Relaxed structures: ScInN2

In ScInN2, a fraction x of the Sc atoms was replaced by Al. Every composition used one cell of 12 atoms with 3 of these sites, and the atoms and the lattice relaxed.

ScInN2 (R3m), relaxed in r2SCAN:
{"group": "R3m", "cell": {"a": 3.5, "c": 16.957}, "sites": [["In", "3a", 0, 0, 0.4994], ["N", "3a", 0, 0, 0.3712], ["N", "3a", 0, 0, 0.8781], ["Sc", "3a", 0, 0, 0.0012]]}

Sc2AlIn3N6 (Cm), relaxed in PBEsol:
{"group": "Cm", "cell": {"a": 5.939, "b": 10.305, "c": 5.874, "beta": 109.68}, "sites": [["Al", "2a", 0.5, 0.5, 0.0029], ["In", "2a", 0.0008, 0.5, 0.4972], ["In", "4b", 0.4995, 0.3374, 0.498], ["N", "2a", 0.347, 0, 0.1049], ["N", "2a", 0.3842, 0.5, 0.6574], ["N", "4b", 0.3785, 0.3452, 0.107], ["N", "4b", 0.3806, 0.168, 0.6349], ["Sc", "4b", 0.0006, 0.3328, 0.0039]]}

Sc2AlIn3N6 (Cm), relaxed in r2SCAN:
{"group": "Cm", "cell": {"a": 5.953, "b": 10.334, "c": 5.896, "beta": 109.63}, "sites": [["Al", "2a", 0.0002, 0, 0.9973], ["In", "2a", 0.4991, 0, 0.5026], ["In", "4b", 0.0005, 0.1623, 0.5018], ["N", "2a", 0.1155, 0, 0.3413], ["N", "2a", 0.1542, 0.5, 0.8946], ["N", "4b", 0.1196, 0.3319, 0.366], ["N", "4b", 0.1207, 0.154, 0.8924], ["Sc", "4b", 0.4997, 0.1673, 0.9969]]}

ScAl2In3N6 (Cm), relaxed in PBEsol:
{"group": "Cm", "cell": {"a": 5.828, "b": 10.115, "c": 5.81, "beta": 109.49}, "sites": [["Al", "4b", 0.3323, 0.3338, 0.9997], ["In", "2a", 0.3327, 0.5, 0.4973], ["In", "4b", 0.3333, 0.1705, 0.4969], ["N", "2a", 0.2168, 0, 0.6387], ["N", "2a", 0.2247, 0.5, 0.102], ["N", "4b", 0.1871, 0.1802, 0.101], ["N", "4b", 0.218, 0.3346, 0.6556], ["Sc", "2a", 0.3346, 0, 0.0058]]}
